Relaxed structures: Sc5Pd4Si6

The amount of Ag in Sc5Pd4Si6 was varied, by putting it in place of one Pd atom in cells of 45, 30 and 15 atoms. In each cell the atoms and the lattice relaxed.

Sc5Pd4Si6 (Immm), relaxed in r2SCAN (our DFT code):
{"group": "Immm", "cell": {"a": 3.982, "b": 9.467, "c": 13.21}, "sites": [["Pd", "8l", 0, 0.2674, 0.1687], ["Sc", "2a", 0, 0, 0], ["Sc", "4h", 0, 0.1713, 0.5], ["Sc", "4i", 0, 0, 0.2724], ["Si", "4j", 0, 0.5, 0.0886], ["Si", "8l", 0, 0.3761, 0.3533]]}

Sc5Pd4Si6 (Immm), relaxed in PBEsol (our DFT code):
{"group": "Immm", "cell": {"a": 3.955, "b": 9.432, "c": 13.06}, "sites": [["Pd", "8l", 0, 0.2678, 0.1691], ["Sc", "2a", 0, 0, 0], ["Sc", "4h", 0, 0.1703, 0.5], ["Sc", "4i", 0, 0, 0.272], ["Si", "4j", 0, 0.5, 0.0894], ["Si", "8l", 0, 0.3755, 0.3537]]}

Sc5Pd4Si6 (Immm), relaxed in r2SCAN+D3(BJ) (our DFT code):
{"group": "Immm", "cell": {"a": 3.957, "b": 9.43, "c": 13.111}, "sites": [["Pd", "8l", 0, 0.2675, 0.1688], ["Sc", "2a", 0, 0, 0], ["Sc", "4h", 0, 0.171, 0.5], ["Sc", "4i", 0, 0, 0.2721], ["Si", "4j", 0, 0.5, 0.0887], ["Si", "8l", 0, 0.3763, 0.3539]]}

Sc5Pd4Si6 (Immm), relaxed in HSE06 (our DFT code):
{"group": "Immm", "cell": {"a": 3.977, "b": 9.466, "c": 13.177}, "sites": [["Pd", "8l", 0, 0.2671, 0.1684], ["Sc", "2a", 0, 0, 0], ["Sc", "4h", 0, 0.1718, 0.5], ["Sc", "4i", 0, 0, 0.2723], ["Si", "4j", 0, 0.5, 0.0889], ["Si", "8l", 0, 0.3766, 0.3534]]}

Sc5Pd4Si6 (Immm), relaxed in HSE03 (our DFT code):
{"group": "Immm", "cell": {"a": 3.98, "b": 9.472, "c": 13.183}, "sites": [["Pd", "8l", 0, 0.2672, 0.1684], ["Sc", "2a", 0, 0, 0], ["Sc", "4h", 0, 0.1716, 0.5], ["Sc", "4i", 0, 0, 0.2724], ["Si", "4j", 0, 0.5, 0.0888], ["Si", "8l", 0, 0.3765, 0.3534]]}

Sc5Pd4Si6 (Immm), relaxed in rev-vdW-DF2 (CP2K):
{"group": "Immm", "cell": {"a": 3.982, "b": 9.516, "c": 13.164}, "sites": [["Pd", "8l", 0, 0.2675, 0.1685], ["Sc", "2a", 0, 0, 0], ["Sc", "4h", 0, 0.1705, 0.5], ["Sc", "4i", 0, 0, 0.272], ["Si", "4j", 0, 0.5, 0.089], ["Si", "8l", 0, 0.3766, 0.355]]}

Ag substituting for Pd in Sc5Pd4Si6 (Immm), 8.33% Ag, relaxed in r2SCAN (our DFT code):
45
Lattice="0 -9.4946 -0.0075 -5.978 -4.7421 6.6015 -5.978 -4.7525 -6.609" pbc="T T T"
Si -5.976 -9.496 -5.44
Pd -5.979 -11.7 -4.381
Pd -5.971 -7.295 -4.376
Sc -7.967 -9.477 -3.599
Sc -3.985 -9.5 -3.604
Sc -5.977 -4.752 -3.005
Pd -7.986 -12.03 -2.251
Pd -3.985 -12.034 -2.24
Pd -7.968 -6.951 -2.235
Pd -3.985 -6.963 -2.218
Si -5.982 -10.672 -1.948
Si -1.989 -10.672 -1.948
Si -9.963 -10.633 -1.863
Si -9.963 -8.3 -1.937
Si -5.977 -8.325 -1.94
Si -1.994 -8.325 -1.94
Si -7.98 -14.235 -1.185
Si -3.985 -4.751 -1.18
Sc -9.963 -15.857 -0.002
Sc -9.963 -12.62 -0.003
Sc -5.988 -12.62 -0.022
Sc -11.942 -9.505 -0.009
Sc -7.985 -9.505 -0.009
Sc -3.985 -9.515 -0.011
Sc -6.005 -6.365 -0.019
Sc -1.965 -6.365 -0.019
Sc -1.983 -3.125 -0.014
Si -3.985 -4.698 1.147
Si -7.973 -14.239 1.161
Si -9.963 -10.667 1.938
Si -5.986 -10.691 1.923
Si -1.985 -10.691 1.923
Si -6.031 -8.361 1.898
Si -1.939 -8.361 1.898
Si -9.963 -8.317 1.934
Pd -7.977 -12.037 2.226
Pd -3.985 -12.029 2.226
Pd -7.97 -6.948 2.228
Ag -3.985 -6.948 2.223
Sc -5.982 -14.219 3.002
Sc -7.972 -9.494 3.597
Sc -3.985 -9.519 3.587
Pd -5.981 -11.693 4.366
Pd -5.962 -7.277 4.358
Si -5.969 -9.482 5.424

Ag substituting for Pd in Sc5Pd4Si6 (Immm), 8.33% Ag, relaxed in PBEsol (our DFT code):
45
Lattice="0 -9.456 -0.0058 -5.9397 -4.724 6.526 -5.9397 -4.732 -6.5317" pbc="T T T"
Si -5.938 -9.457 -5.365
Pd -5.941 -11.649 -4.325
Pd -5.933 -7.267 -4.32
Sc -3.96 -9.46 -3.554
Sc -7.918 -9.441 -3.552
Sc -5.939 -4.732 -2.975
Pd -7.936 -11.984 -2.228
Pd -3.96 -11.987 -2.215
Pd -7.917 -6.92 -2.212
Pd -3.96 -6.932 -2.196
Si -5.944 -10.635 -1.92
Si -1.976 -10.635 -1.92
Si -9.899 -8.262 -1.91
Si -5.939 -8.285 -1.912
Si -1.981 -8.285 -1.912
Si -9.899 -10.598 -1.836
Si -7.929 -14.177 -1.179
Si -3.96 -4.731 -1.177
Sc -9.899 -15.783 0
Sc -9.899 -12.578 0
Sc -5.949 -12.578 -0.019
Sc -11.867 -9.466 -0.006
Sc -7.932 -9.466 -0.006
Sc -3.96 -9.474 -0.007
Sc -5.966 -6.33 -0.016
Sc -1.954 -6.33 -0.016
Sc -1.971 -3.122 -0.013
Si -3.96 -4.679 1.144
Si -7.921 -14.181 1.161
Si -5.947 -10.652 1.9
Si -1.972 -10.652 1.9
Si -9.899 -10.63 1.914
Si -9.899 -8.278 1.909
Si -5.991 -8.32 1.877
Si -1.929 -8.32 1.877
Pd -7.926 -11.991 2.206
Pd -3.96 -11.982 2.206
Pd -7.919 -6.917 2.207
Ag -3.96 -6.918 2.196
Sc -5.941 -14.165 2.974
Sc -3.96 -9.477 3.54
Sc -7.921 -9.456 3.551
Pd -5.942 -11.644 4.314
Pd -5.924 -7.252 4.304
Si -5.93 -9.445 5.352

Ag substituting for Pd in Sc5Pd4Si6 (Immm), 8.33% Ag, relaxed in r2SCAN+D3(BJ) (our DFT code):
45
Lattice="0 -9.457 -0.0074 -5.9423 -4.7234 6.5496 -5.9423 -4.7336 -6.557" pbc="T T T"
Si -5.941 -9.459 -5.395
Pd -5.944 -11.653 -4.346
Pd -5.936 -7.267 -4.341
Sc -3.962 -9.462 -3.571
Sc -7.92 -9.44 -3.568
Sc -5.941 -4.733 -2.985
Pd -7.939 -11.984 -2.234
Pd -3.962 -11.987 -2.222
Pd -7.92 -6.922 -2.218
Pd -3.962 -6.934 -2.2
Si -5.946 -10.628 -1.925
Si -1.977 -10.628 -1.925
Si -9.904 -8.269 -1.913
Si -5.941 -8.293 -1.916
Si -1.982 -8.293 -1.916
Si -9.904 -10.591 -1.842
Si -7.933 -14.179 -1.178
Si -3.962 -4.732 -1.173
Sc -9.904 -15.791 -0.003
Sc -9.904 -12.574 -0.003
Sc -5.952 -12.573 -0.022
Sc -11.872 -9.467 -0.008
Sc -7.936 -9.467 -0.008
Sc -3.962 -9.477 -0.01
Sc -5.969 -6.337 -0.018
Sc -1.954 -6.337 -0.018
Sc -1.971 -3.116 -0.014
Si -3.962 -4.68 1.141
Si -7.925 -14.182 1.155
Si -9.904 -10.623 1.914
Si -5.95 -10.647 1.9
Si -1.973 -10.647 1.9
Si -9.904 -8.286 1.91
Si -5.993 -8.328 1.876
Si -1.93 -8.328 1.876
Pd -7.93 -11.99 2.209
Pd -3.962 -11.982 2.208
Pd -7.921 -6.919 2.211
Ag -3.962 -6.92 2.205
Sc -5.945 -14.164 2.982
Sc -7.924 -9.456 3.564
Sc -3.962 -9.48 3.554
Pd -5.945 -11.646 4.332
Pd -5.926 -7.25 4.323
Si -5.933 -9.445 5.379

Ag substituting for Pd in Sc5Pd4Si6 (Immm), 8.33% Ag, relaxed in HSE06 (our DFT code):
45
Lattice="0 -9.4975 -0.0088 -5.9732 -4.7427 6.58 -5.9732 -4.7548 -6.5888" pbc="T T T"
Si -5.971 -9.499 -5.419
Pd -5.975 -11.706 -4.372
Pd -5.966 -7.295 -4.366
Sc -7.96 -9.478 -3.587
Sc -3.982 -9.504 -3.591
Sc -5.972 -4.753 -2.998
Pd -7.98 -12.031 -2.243
Pd -3.982 -12.035 -2.231
Pd -7.961 -6.954 -2.225
Pd -3.982 -6.968 -2.206
Si -5.978 -10.672 -1.94
Si -1.987 -10.672 -1.94
Si -9.955 -10.63 -1.852
Si -9.955 -8.303 -1.928
Si -5.972 -8.331 -1.931
Si -1.993 -8.331 -1.931
Si -7.974 -14.238 -1.188
Si -3.982 -4.752 -1.183
Sc -9.955 -15.863 -0.003
Sc -9.955 -12.621 -0.005
Sc -5.983 -12.621 -0.024
Sc -11.932 -9.509 -0.01
Sc -7.978 -9.509 -0.01
Sc -3.982 -9.521 -0.012
Sc -6.003 -6.369 -0.02
Sc -1.961 -6.369 -0.02
Sc -1.981 -3.123 -0.016
Si -3.982 -4.699 1.147
Si -7.966 -14.242 1.161
Si -9.955 -10.667 1.927
Si -5.981 -10.693 1.912
Si -1.983 -10.693 1.912
Si -6.029 -8.368 1.885
Si -1.935 -8.368 1.885
Si -9.955 -8.324 1.923
Pd -7.971 -12.038 2.214
Pd -3.982 -12.031 2.213
Pd -7.963 -6.952 2.217
Ag -3.982 -6.953 2.216
Sc -5.977 -14.221 2.993
Sc -7.965 -9.496 3.582
Sc -3.982 -9.525 3.573
Pd -5.957 -7.277 4.346
Pd -5.976 -11.697 4.355
Si -5.963 -9.483 5.401

Ag substituting for Pd in Sc5Pd4Si6 (Immm), 8.33% Ag, relaxed in HSE03 (our DFT code):
45
Lattice="0 -9.5038 -0.0086 -5.9772 -4.746 6.5842 -5.9772 -4.7578 -6.5928" pbc="T T T"
Si -5.975 -9.506 -5.423
Pd -5.979 -11.714 -4.375
Pd -5.97 -7.3 -4.37
Sc -7.966 -9.484 -3.59
Sc -3.985 -9.51 -3.594
Sc -5.976 -4.757 -2.999
Pd -7.986 -12.039 -2.243
Pd -3.985 -12.044 -2.231
Pd -7.966 -6.959 -2.226
Pd -3.985 -6.973 -2.207
Si -5.982 -10.68 -1.943
Si -1.988 -10.68 -1.943
Si -9.962 -10.637 -1.854
Si -9.962 -8.308 -1.93
Si -5.976 -8.336 -1.934
Si -1.994 -8.336 -1.934
Si -7.979 -14.248 -1.188
Si -3.985 -4.755 -1.182
Sc -9.962 -15.872 -0.003
Sc -9.962 -12.631 -0.005
Sc -5.987 -12.631 -0.024
Sc -11.94 -9.515 -0.01
Sc -7.984 -9.515 -0.01
Sc -3.985 -9.527 -0.012
Sc -6.007 -6.372 -0.02
Sc -1.963 -6.372 -0.02
Sc -1.983 -3.127 -0.016
Si -3.985 -4.702 1.147
Si -7.972 -14.252 1.161
Si -9.962 -10.674 1.93
Si -5.986 -10.701 1.915
Si -1.984 -10.701 1.915
Si -6.033 -8.374 1.887
Si -1.936 -8.374 1.887
Si -9.962 -8.329 1.926
Pd -7.977 -12.046 2.214
Pd -3.985 -12.039 2.214
Pd -7.968 -6.956 2.217
Ag -3.985 -6.958 2.215
Sc -5.981 -14.23 2.994
Sc -7.971 -9.503 3.585
Sc -3.985 -9.531 3.576
Pd -5.961 -7.282 4.35
Pd -5.98 -11.705 4.358
Si -5.968 -9.49 5.405

Ag substituting for Pd in Sc5Pd4Si6 (Immm), 12.5% Ag, relaxed in r2SCAN (our DFT code):
30
Lattice="7.9753 -0.0001 -0.0001 -1.9936 -4.7642 -6.6081 -1.9938 4.7491 -6.5971" pbc="T T T"
Si -1.987 -1.211 -11.273
Si 1.989 -1.213 -11.271
Si -1.94 1.122 -11.296
Si 1.941 1.119 -11.302
Sc 0.002 -0.018 -9.6
Sc 3.988 -0.036 -9.611
Pd -1.993 -2.22 -8.82
Pd 1.993 -2.216 -8.83
Pd -2.007 2.209 -8.84
Pd 2.006 2.209 -8.841
Si -1.996 -0.005 -7.782
Si 1.998 0.001 -7.778
Sc 0.024 -1.623 -6.618
Sc 3.964 -1.619 -6.609
Sc 0.007 1.618 -6.612
Sc 3.981 1.611 -6.607
Sc -1.987 4.73 -6.596
Sc 1.987 4.726 -6.606
Si 1.992 -0.003 -5.429
Si 5.982 0.043 -5.45
Pd 1.995 -2.206 -4.37
Ag 5.982 -2.213 -4.375
Pd 1.994 2.197 -4.363
Pd 5.983 2.211 -4.364
Sc 0.003 0.015 -3.587
Sc 3.983 0.015 -3.589
Si 1.993 -1.178 -1.94
Si 5.981 -1.141 -1.855
Si 1.993 1.172 -1.925
Si 5.981 1.192 -1.93

Ag substituting for Pd in Sc5Pd4Si6 (Immm), 12.5% Ag, relaxed in PBEsol (our DFT code):
30
Lattice="7.9165 -0.0001 -0.0001 -1.979 -4.7419 -6.5365 -1.9791 4.73 -6.5279" pbc="T T T"
Si -1.973 -1.207 -11.154
Si 1.974 -1.208 -11.155
Si -1.927 1.128 -11.177
Si 1.928 1.125 -11.183
Sc 0.002 -0.015 -9.503
Sc 3.958 -0.03 -9.515
Pd -1.992 2.197 -8.751
Pd 1.991 2.197 -8.752
Pd -1.979 -2.206 -8.731
Pd 1.978 -2.202 -8.74
Si -1.981 -0.003 -7.709
Si 1.983 0.001 -7.704
Sc 0.021 -1.61 -6.546
Sc 3.938 -1.606 -6.538
Sc 0.007 1.607 -6.541
Sc 3.952 1.599 -6.536
Sc -1.972 4.715 -6.524
Sc 1.972 4.709 -6.535
Si 1.977 -0.001 -5.362
Si 5.939 0.044 -5.383
Pd 1.979 -2.191 -4.32
Ag 5.938 -2.198 -4.33
Pd 1.979 2.185 -4.313
Pd 5.939 2.199 -4.314
Sc 0.002 0.013 -3.545
Sc 3.956 0.013 -3.547
Si 1.979 -1.179 -1.916
Si 1.979 1.172 -1.901
Si 5.937 1.19 -1.905
Si 5.938 -1.144 -1.832

Ag substituting for Pd in Sc5Pd4Si6 (Immm), 12.5% Ag, relaxed in r2SCAN+D3(BJ) (our DFT code):
30
Lattice="7.9247 -0.0001 -0.0001 -1.981 -4.7447 -6.5574 -1.9811 4.7297 -6.5465" pbc="T T T"
Si -1.975 -1.204 -11.194
Si 1.976 -1.206 -11.193
Si -1.929 1.117 -11.217
Si 1.93 1.114 -11.223
Sc 0.002 -0.017 -9.53
Sc 3.962 -0.034 -9.542
Pd -1.981 -2.21 -8.752
Pd 1.98 -2.207 -8.762
Pd -1.994 2.198 -8.773
Pd 1.993 2.198 -8.773
Si -1.983 -0.005 -7.724
Si 1.985 0 -7.72
Sc 0.023 -1.615 -6.566
Sc 3.94 -1.611 -6.558
Sc 0.007 1.609 -6.561
Sc 3.956 1.602 -6.556
Sc 1.974 4.708 -6.555
Sc -1.974 4.713 -6.544
Si 1.979 -0.003 -5.385
Si 5.944 0.041 -5.405
Pd 1.982 -2.196 -4.337
Ag 5.944 -2.202 -4.342
Pd 1.981 2.187 -4.329
Pd 5.945 2.2 -4.331
Sc 0.002 0.014 -3.557
Sc 3.959 0.014 -3.558
Si 1.98 -1.171 -1.918
Si 1.98 1.165 -1.902
Si 5.943 1.184 -1.906
Si 5.944 -1.136 -1.835

Ag substituting for Pd in Sc5Pd4Si6 (Immm), 12.5% Ag, relaxed in HSE06 (our DFT code):
30
Lattice="7.9632 -0.0001 -0.0002 -1.9905 -4.7669 -6.5928 -1.9907 4.7498 -6.5803" pbc="T T T"
Si -1.934 1.114 -11.273
Si 1.936 1.111 -11.28
Si -1.983 -1.211 -11.247
Si 1.986 -1.213 -11.246
Sc 0.002 -0.018 -9.576
Sc 3.982 -0.041 -9.586
Pd -1.99 -2.225 -8.794
Pd 1.989 -2.22 -8.805
Pd -2.004 2.211 -8.815
Pd 2.002 2.211 -8.816
Si -1.992 -0.006 -7.766
Si 1.996 0.001 -7.762
Sc 0.026 -1.627 -6.603
Sc 3.956 -1.622 -6.593
Sc 0.007 1.62 -6.595
Sc 3.975 1.613 -6.593
Sc -1.983 4.728 -6.579
Sc 1.983 4.725 -6.589
Si 1.988 -0.003 -5.413
Si 5.973 0.042 -5.434
Pd 1.992 -2.209 -4.364
Ag 5.974 -2.217 -4.364
Pd 1.991 2.199 -4.355
Pd 5.974 2.213 -4.358
Sc 0.003 0.016 -3.579
Sc 3.976 0.016 -3.58
Si 1.99 -1.174 -1.934
Si 1.989 1.167 -1.918
Si 5.972 1.19 -1.923
Si 5.972 -1.134 -1.846

Ag substituting for Pd in Sc5Pd4Si6 (Immm), 12.5% Ag, relaxed in HSE03 (our DFT code):
30
Lattice="7.9686 -0.0001 -0.0002 -1.9919 -4.77 -6.5969 -1.9921 4.7529 -6.5845" pbc="T T T"
Si -1.984 -1.213 -11.253
Si 1.987 -1.215 -11.252
Si -1.935 1.116 -11.28
Si 1.937 1.112 -11.287
Sc 0.002 -0.019 -9.582
Sc 3.985 -0.041 -9.593
Pd -1.992 -2.225 -8.799
Pd 1.99 -2.221 -8.81
Pd -2.006 2.212 -8.82
Pd 2.004 2.212 -8.821
Si -1.994 -0.006 -7.771
Si 1.997 0.001 -7.766
Sc 0.026 -1.627 -6.607
Sc 3.959 -1.623 -6.597
Sc 0.007 1.621 -6.6
Sc 3.977 1.614 -6.597
Sc -1.985 4.732 -6.583
Sc 1.985 4.728 -6.593
Si 1.989 -0.003 -5.417
Si 5.977 0.043 -5.438
Pd 1.993 -2.21 -4.367
Ag 5.977 -2.218 -4.369
Pd 1.992 2.2 -4.359
Pd 5.978 2.214 -4.361
Sc 0.003 0.016 -3.581
Sc 3.98 0.016 -3.583
Si 1.991 -1.175 -1.936
Si 1.991 1.169 -1.92
Si 5.976 1.192 -1.924
Si 5.976 -1.135 -1.847

Ag substituting for Pd in Sc5Pd4Si6 (Immm), 25% Ag, relaxed in r2SCAN (our DFT code):
15
Lattice="3.9973 0 0 1.9986 4.7959 6.6126 -1.9986 -4.7591 6.5858" pbc="T T T"
Si 1.999 -1.225 1.929
Si 1.999 1.098 1.874
Sc 0 -0.023 3.596
Pd 1.999 -2.201 4.379
Pd 1.999 2.248 4.356
Si 1.999 0.027 5.415
Sc 0 -1.585 6.578
Sc 3.997 1.638 6.584
Sc 1.999 4.758 6.607
Si 1.999 0.072 7.754
Ag 1.999 -2.18 8.835
Pd 1.999 2.238 8.847
Sc 3.997 0.068 9.623
Si 1.999 -1.108 11.34
Si 1.999 1.229 11.286

Ag substituting for Pd in Sc5Pd4Si6 (Immm), 25% Ag, relaxed in PBEsol (our DFT code):
15
Lattice="3.9682 0 0 1.9841 4.7712 6.5337 -1.9841 -4.742 6.5127" pbc="T T T"
Si 1.984 -1.223 1.904
Si 1.984 1.102 1.854
Sc 0 -0.02 3.547
Pd 1.984 -2.193 4.326
Pd 1.984 2.231 4.299
Si 1.984 0.023 5.342
Sc 0 -1.576 6.504
Sc 3.968 1.62 6.509
Sc 1.984 4.739 6.532
Si 1.984 0.068 7.674
Ag 1.984 -2.173 8.73
Pd 1.984 2.222 8.749
Sc 3.968 0.055 9.518
Si 1.984 -1.119 11.214
Si 1.984 1.22 11.159

Ag substituting for Pd in Sc5Pd4Si6 (Immm), 25% Ag, relaxed in r2SCAN+D3(BJ) (our DFT code):
15
Lattice="3.9721 0 0 1.986 4.7752 6.5619 -1.986 -4.7386 6.5354" pbc="T T T"
Si 1.986 -1.217 1.906
Si 1.986 1.095 1.854
Sc 0 -0.021 3.565
Pd 1.986 -2.192 4.346
Pd 1.986 2.237 4.321
Si 1.986 0.026 5.371
Sc 0 -1.577 6.529
Sc 3.972 1.629 6.534
Sc 1.986 4.739 6.558
Si 1.986 0.071 7.697
Ag 1.986 -2.17 8.765
Pd 1.986 2.228 8.779
Sc 3.972 0.066 9.552
Si 1.986 1.221 11.208
Si 1.986 -1.104 11.258

Ag substituting for Pd in Sc5Pd4Si6 (Immm), 25% Ag, relaxed in HSE06 (our DFT code):
15
Lattice="3.9951 0 0 1.9975 4.8011 6.594 -1.9975 -4.7596 6.5639" pbc="T T T"
Si 1.998 -1.226 1.919
Si 1.998 1.092 1.859
Sc 0 -0.025 3.586
Pd 1.998 2.254 4.346
Pd 1.998 -2.202 4.369
Si 1.998 0.03 5.393
Sc 0 -1.582 6.557
Sc 3.995 1.641 6.561
Sc 1.998 4.759 6.589
Si 1.998 0.076 7.733
Ag 1.998 -2.181 8.807
Pd 1.998 2.244 8.817
Sc 3.995 0.076 9.595
Si 1.998 -1.098 11.311
Si 1.998 1.233 11.256

Ag substituting for Pd in Sc5Pd4Si6 (Immm), 25% Ag, relaxed in HSE03 (our DFT code):
15
Lattice="3.9973 0 0 1.9986 4.8043 6.599 -1.9986 -4.7631 6.5691" pbc="T T T"
Si 1.999 -1.228 1.922
Si 1.999 1.092 1.861
Sc 0 -0.025 3.588
Pd 1.999 -2.204 4.373
Pd 1.999 2.256 4.351
Si 1.999 0.03 5.398
Sc 0 -1.584 6.562
Sc 3.997 1.642 6.567
Sc 1.999 4.763 6.594
Si 1.999 0.076 7.739
Ag 1.999 -2.182 8.813
Pd 1.999 2.245 8.823
Sc 3.997 0.076 9.602
Si 1.999 -1.099 11.319
Si 1.999 1.234 11.264

Ag substituting for Pd in Sc5Pd4Si6 (Immm), 25% Ag, relaxed in rev-vdW-DF2 (CP2K):
15
Lattice="3.9978 0 0 1.9989 4.8208 6.5918 -1.9989 -4.7829 6.5645" pbc="T T T"
Si 1.999 1.099 1.845
Si 1.999 -1.229 1.903
Sc 0 -0.022 3.577
Pd 1.999 2.261 4.346
Pd 1.999 -2.211 4.371
Si 1.999 0.028 5.392
Sc 0 -1.589 6.558
Sc 3.998 1.642 6.562
Sc 1.999 4.786 6.588
Si 1.999 0.074 7.733
Ag 1.999 -2.19 8.803
Pd 1.999 2.25 8.817
Sc 3.998 0.068 9.598
Si 1.999 -1.11 11.325
Si 1.999 1.231 11.269
